Relaxed structures: SrRh3Zn2

In SrRh3Zn2, a fraction x of the Sr atoms was replaced by Ba. Every composition used one cell of 12 atoms with 2 of these sites, and the atoms and the lattice relaxed.

SrRh3Zn2 (P6/mmm), relaxed in PBEsol (our DFT code):
{"group": "P6/mmm", "cell": {"a": 5.446, "c": 3.983}, "sites": [["Rh", "3g", 0, 0.5, 0.5], ["Sr", "1a", 0, 0, 0], ["Zn", "2c", "1/3", "2/3", 0]]}

SrRh3Zn2 (P6/mmm), relaxed in BEEF-vdW (VASP):
{"group": "P6/mmm", "cell": {"a": 5.595, "c": 4.059}, "sites": [["Rh", "3g", 0, 0.5, 0.5], ["Sr", "1a", 0, 0, 0], ["Zn", "2c", "1/3", "2/3", 0]]}

SrRh3Zn2 (P6/mmm), relaxed in r2SCAN+SOC (our DFT code):
{"group": "P6/mmm", "cell": {"a": 5.506, "c": 3.977}, "sites": [["Rh", "3g", 0, 0.5, 0.5], ["Sr", "1a", 0, 0, 0], ["Zn", "2c", "1/3", "2/3", 0]]}

SrRh3Zn2 (P6/mmm), relaxed in HSE06 (our DFT code):
{"group": "P6/mmm", "cell": {"a": 5.534, "c": 3.963}, "sites": [["Rh", "3g", 0, 0.5, 0.5], ["Sr", "1a", 0, 0, 0], ["Zn", "2c", "1/3", "2/3", 0]]}

BaSrRh6Zn4 (P6/mmm), relaxed in PBEsol (our DFT code):
{"group": "P6/mmm", "cell": {"a": 5.498, "c": 7.947}, "sites": [["Ba", "1a", 0, 0, 0], ["Rh", "6i", 0, 0.5, 0.2515], ["Sr", "1b", 0, 0, 0.5], ["Zn", "2c", "1/3", "2/3", 0], ["Zn", "2d", "1/3", "2/3", 0.5]]}

BaSrRh6Zn4 (P6/mmm), relaxed in BEEF-vdW (VASP):
{"group": "P6/mmm", "cell": {"a": 5.654, "c": 8.105}, "sites": [["Ba", "1a", 0, 0, 0], ["Rh", "6i", 0, 0.5, 0.2517], ["Sr", "1b", 0, 0, 0.5], ["Zn", "2c", "1/3", "2/3", 0], ["Zn", "2d", "1/3", "2/3", 0.5]]}

BaSrRh6Zn4 (P6/mmm), relaxed in r2SCAN+SOC (our DFT code):
{"group": "P6/mmm", "cell": {"a": 5.565, "c": 7.941}, "sites": [["Ba", "1a", 0, 0, 0], ["Rh", "6i", 0, 0.5, 0.2518], ["Sr", "1b", 0, 0, 0.5], ["Zn", "2c", "1/3", "2/3", 0], ["Zn", "2d", "1/3", "2/3", 0.5]]}

BaSrRh6Zn4 (P6/mmm), relaxed in HSE06 (our DFT code):
{"group": "P6/mmm", "cell": {"a": 5.591, "c": 7.912}, "sites": [["Ba", "1a", 0, 0, 0], ["Rh", "6i", 0, 0.5, 0.2515], ["Sr", "1b", 0, 0, 0.5], ["Zn", "2c", "1/3", "2/3", 0], ["Zn", "2d", "1/3", "2/3", 0.5]]}

BaRh3Zn2 (P6/mmm), relaxed in PBEsol (our DFT code):
{"group": "P6/mmm", "cell": {"a": 5.55, "c": 3.962}, "sites": [["Ba", "1a", 0, 0, 0], ["Rh", "3g", 0, 0.5, 0.5], ["Zn", "2c", "1/3", "2/3", 0]]}

BaRh3Zn2 (P6/mmm), relaxed in BEEF-vdW (VASP):
{"group": "P6/mmm", "cell": {"a": 5.713, "c": 4.042}, "sites": [["Ba", "1a", 0, 0, 0], ["Rh", "3g", 0, 0.5, 0.5], ["Zn", "2c", "1/3", "2/3", 0]]}

BaRh3Zn2 (P6/mmm), relaxed in HSE06 (our DFT code):
{"group": "P6/mmm", "cell": {"a": 5.648, "c": 3.944}, "sites": [["Ba", "1a", 0, 0, 0], ["Rh", "3g", 0, 0.5, 0.5], ["Zn", "2c", "1/3", "2/3", 0]]}
